Relaxed structures: BaCaTi2O6

A uniaxial stress strained BaCaTi2O6 along [100]. Positive strain is tensile. Indices refer to the conventional cell of the ordered crystal (Imm2). The atoms and the rest of the lattice relaxed, so that the only stress is the imposed one.

BaCaTi2O6 (Imm2), unstable to distortion according to a learned potential, relaxed in PBE (Quantum ESPRESSO) (doubtful):
{"group": "Imm2", "cell": {"a": 5.629, "b": 7.831, "c": 5.774}, "sites": [["Ba", "2b", 0, 0.5, 0.9918], ["Ca", "2a", 0, 0, 0.9315], ["O", "2a", 0, 0, 0.509], ["O", "2b", 0, 0.5, 0.5342], ["O", "8e", 0.2477, 0.2344, 0.7775], ["Ti", "4d", 0, 0.2533, 0.4819]]}

BaCaTi2O6 (Imm2), -1% uniaxial strain along [100], relaxed in PBE (Quantum ESPRESSO) (doubtful):
{"group": "Imm2", "cell": {"a": 5.573, "b": 7.861, "c": 5.766}, "sites": [["Ba", "2b", 0, 0.5, 0.9922], ["Ca", "2a", 0, 0, 0.9332], ["O", "2a", 0, 0, 0.5075], ["O", "2b", 0, 0.5, 0.5331], ["O", "8e", 0.2466, 0.2346, 0.7769], ["Ti", "4d", 0, 0.2532, 0.4833]]}

BaCaTi2O6 (Imm2), -2% uniaxial strain along [100], relaxed in PBE (Quantum ESPRESSO) (doubtful):
{"group": "Imm2", "cell": {"a": 5.516, "b": 7.889, "c": 5.762}, "sites": [["Ba", "2b", 0, 0.5, 0.9925], ["Ca", "2a", 0, 0, 0.9345], ["O", "2a", 0, 0, 0.5062], ["O", "2b", 0, 0.5, 0.5321], ["O", "8e", 0.2458, 0.2347, 0.7763], ["Ti", "4d", 0, 0.2532, 0.4847]]}

BaCaTi2O6 (Imm2), -3% uniaxial strain along [100], relaxed in PBE (Quantum ESPRESSO) (doubtful):
{"group": "Imm2", "cell": {"a": 5.46, "b": 7.917, "c": 5.763}, "sites": [["Ba", "2b", 0, 0.5, 0.9926], ["Ca", "2a", 0, 0, 0.9354], ["O", "2a", 0, 0, 0.5054], ["O", "2b", 0, 0.5, 0.5314], ["O", "8e", 0.245, 0.2347, 0.7759], ["Ti", "4d", 0, 0.2532, 0.4859]]}

BaCaTi2O6 (Imm2), -3% uniaxial strain along [100], other dimensions held, relaxed in PBE (Quantum ESPRESSO) (doubtful):
{"group": "Imm2", "cell": {"a": 5.46, "b": 7.831, "c": 5.773}, "sites": [["Ba", "2b", 0, 0.5, 0.9928], ["Ca", "2a", 0, 0, 0.9373], ["O", "2a", 0, 0, 0.5037], ["O", "2b", 0, 0.5, 0.5341], ["O", "8e", 0.2452, 0.2339, 0.7754], ["Ti", "4d", 0, 0.2531, 0.4854]]}
